NiAgPd2Sn2 (P3m1)

This crystal was derived from NiAgCu2In2 (P3m1; itself made from Cu2In by substitution) by replacing Cu by Pd, then replacing In by Sn.

We optimised the atoms and lattice with plane-wave PBEsol in our DFT code, keeping the symmetry. For comparison we relaxed it with the hybrid HSE06 (our DFT code), the machine-learned potential MACE-MPA-0 and r2SCAN (GPAW).

Computing times, on virtual CPUs of a shared AMD EPYC server
Method | k-points | One run
PBEsol (our DFT code) | 10×10×7 | 54 s on 1 CPU
SCAN+rVV10 (VASP) | 10×10×7 | not given
r2SCAN (GPAW) | 10×10×7 | not given
HSE06 (our DFT code) | 8×8×6 | 59 s on 6 CPUs
RPA@r2SCAN (VASP) | n/a | not given
MACE-MPA-0 | n/a | under 1 s on 1 CPU
One run is the wall time to compute the 6-atom cell from scratch, at fixed geometry with those k-points, plus any analysis of its bands, orbitals and charges, which differs between methods. The RPA's time for a cell covers about twenty starts of its program, on the primitive cell and several k-meshes, which count as one run.

The properties listed below are for a state with no moment on Ni. HSE06 tends to make a metal's bands too wide and its moments too large, so a GGA is often nearer to measurement. The density of states is a broadened average over interpolated bands, and can be 20% or more from the value at the Fermi level itself.

The crystal is trigonal (P3m1). Its primitive cell in JSON:
{"lattice_angstrom": [[0.0, -3.8674, 2.2329], [0.0, 3.8674, 2.2329], [-5.6198, 0.0, 0.0]], "species": ["Ni", "Pd", "Pd", "Ag", "Sn", "Sn"], "fractional": [[0.3333, 0.6667, 0.7605], [0.0, 0.0, 0.5037], [0.6667, 0.3333, 0.226], [0.0, 0.0, 0.9948], [0.6667, 0.3333, 0.7284], [0.3333, 0.6667, 0.2866]]}

Formation energy (eV/atom): PBEsol gives −0.343, HSE06 gives −0.427, MACE-MPA-0 gives −0.296, r2SCAN gives −0.266
Volume per atom (Å³): PBEsol gives 16.18, HSE06 gives 16.52, MACE-MPA-0 gives 17.02, r2SCAN gives 16.62
Bulk modulus (GPa): MACE-MPA-0 gives 103
Density of states at E_F (states/eV per atom): PBEsol gives 0.33, HSE06 gives 0.24, r2SCAN gives 0.31

It has no band gap in PBEsol. It has none in HSE06 either.

At 0 K, MACE-MPA-0 finds no imaginary vibration in a supercell of 48 atoms. The RPA's numerical error is about 5 meV per atom in a crystal with a clear gap and 15 in one without, or at times three times that, so it doesn't resolve smaller differences. Its formation energies count from magnetic elements whose own energies can be 0.1 to 0.2 eV per atom off. In RPA@r2SCAN (VASP), at the PBEsol geometry and so with some strain energy, this crystal's formation energy from the elements is −0.359 eV/atom.